Relaxed structures: WTiSi3C5

In WTiSi3C5, every Ti atom was replaced by V, Cr, Nb or Hf. Each began in the structure of WTiSi3C5, and the atoms and the lattice relaxed within its symmetry.

WTiSi3C5 (P3m1), relaxed in PBEsol (VASP):
{"group": "P3m1", "cell": {"a": 3.119, "c": 13.459}, "sites": [["C", "1a", 0, 0, 0.5367], ["C", "1a", 0, 0, 0.9392], ["C", "1b", "1/3", "2/3", 0.1639], ["C", "1b", "1/3", "2/3", 0.754], ["C", "1c", "2/3", "1/3", 0.3509], ["Si", "1a", 0, 0, 0.3967], ["Si", "1a", 0, 0, 0.7937], ["Si", "1c", "2/3", "1/3", 0.2093], ["Ti", "1b", "1/3", "2/3", 0.5972], ["W", "1b", "1/3", "2/3", 0.0085]]}

WVSi3C5 (P3m1), relaxed in PBEsol (VASP):
{"group": "P3m1", "cell": {"a": 3.084, "c": 13.371}, "sites": [["C", "1a", 0, 0, 0.5419], ["C", "1a", 0, 0, 0.9353], ["C", "1b", "1/3", "2/3", 0.165], ["C", "1b", "1/3", "2/3", 0.7477], ["C", "1c", "2/3", "1/3", 0.3536], ["Si", "1a", 0, 0, 0.3991], ["Si", "1a", 0, 0, 0.7904], ["Si", "1c", "2/3", "1/3", 0.2101], ["V", "1b", "1/3", "2/3", 0.599], ["W", "1b", "1/3", "2/3", 0.0078]]}

WCrSi3C5 (P3m1), spin-polarized, relaxed in PBEsol (VASP):
{"group": "P3m1", "cell": {"a": 3.086, "c": 13.261}, "sites": [["C", "1a", 0, 0, 0.5453], ["C", "1a", 0, 0, 0.9345], ["C", "1b", "1/3", "2/3", 0.1649], ["C", "1b", "1/3", "2/3", 0.7468], ["C", "1c", "2/3", "1/3", 0.355], ["Cr", "1b", "1/3", "2/3", 0.5973], ["Si", "1a", 0, 0, 0.4011], ["Si", "1a", 0, 0, 0.7877], ["Si", "1c", "2/3", "1/3", 0.2107], ["W", "1b", "1/3", "2/3", 0.0066]]}

WNbSi3C5 (P3m1), relaxed in r2SCAN (VASP):
{"group": "P3m1", "cell": {"a": 3.134, "c": 13.676}, "sites": [["C", "1a", 0, 0, 0.5304], ["C", "1a", 0, 0, 0.9416], ["C", "1b", "1/3", "2/3", 0.165], ["C", "1b", "1/3", "2/3", 0.7585], ["C", "1c", "2/3", "1/3", 0.3482], ["Nb", "1b", "1/3", "2/3", 0.5993], ["Si", "1a", 0, 0, 0.3913], ["Si", "1a", 0, 0, 0.7985], ["Si", "1c", "2/3", "1/3", 0.2072], ["W", "1b", "1/3", "2/3", 0.01]]}

WNbSi3C5 (P3m1), relaxed in PBEsol (VASP):
{"group": "P3m1", "cell": {"a": 3.123, "c": 13.656}, "sites": [["C", "1a", 0, 0, 0.5309], ["C", "1a", 0, 0, 0.9413], ["C", "1b", "1/3", "2/3", 0.1644], ["C", "1b", "1/3", "2/3", 0.7579], ["C", "1c", "2/3", "1/3", 0.3483], ["Nb", "1b", "1/3", "2/3", 0.6002], ["Si", "1a", 0, 0, 0.3915], ["Si", "1a", 0, 0, 0.7982], ["Si", "1c", "2/3", "1/3", 0.2071], ["W", "1b", "1/3", "2/3", 0.0104]]}

WHfSi3C5 (P3m1), relaxed in PBEsol (VASP):
{"group": "P3m1", "cell": {"a": 3.16, "c": 13.694}, "sites": [["C", "1a", 0, 0, 0.5271], ["C", "1a", 0, 0, 0.9446], ["C", "1b", "1/3", "2/3", 0.1627], ["C", "1b", "1/3", "2/3", 0.7631], ["C", "1c", "2/3", "1/3", 0.3459], ["Hf", "1b", "1/3", "2/3", 0.5982], ["Si", "1a", 0, 0, 0.3899], ["Si", "1a", 0, 0, 0.8021], ["Si", "1c", "2/3", "1/3", 0.2064], ["W", "1b", "1/3", "2/3", 0.0099]]}

WCrSi3C5 (P3m1), held on the lattice of WTiSi3C5, spin-polarized, relaxed in r2SCAN (VASP):
{"group": "P3m1", "cell": {"a": 3.13, "c": 13.472}, "sites": [["C", "1a", 0, 0, 0.5422], ["C", "1a", 0, 0, 0.9372], ["C", "1b", "1/3", "2/3", 0.1647], ["C", "1b", "1/3", "2/3", 0.7504], ["C", "1c", "2/3", "1/3", 0.3536], ["Cr", "1b", "1/3", "2/3", 0.5962], ["Si", "1a", 0, 0, 0.3996], ["Si", "1a", 0, 0, 0.79], ["Si", "1c", "2/3", "1/3", 0.2101], ["W", "1b", "1/3", "2/3", 0.0061]]}

WCrSi3C5 (P3m1), held on the lattice of WTiSi3C5, spin-polarized, relaxed in PBEsol (VASP):
{"group": "P3m1", "cell": {"a": 3.119, "c": 13.459}, "sites": [["C", "1a", 0, 0, 0.545], ["C", "1a", 0, 0, 0.9358], ["C", "1b", "1/3", "2/3", 0.1643], ["C", "1b", "1/3", "2/3", 0.7472], ["C", "1c", "2/3", "1/3", 0.3546], ["Cr", "1b", "1/3", "2/3", 0.5971], ["Si", "1a", 0, 0, 0.4008], ["Si", "1a", 0, 0, 0.7882], ["Si", "1c", "2/3", "1/3", 0.2104], ["W", "1b", "1/3", "2/3", 0.0065]]}
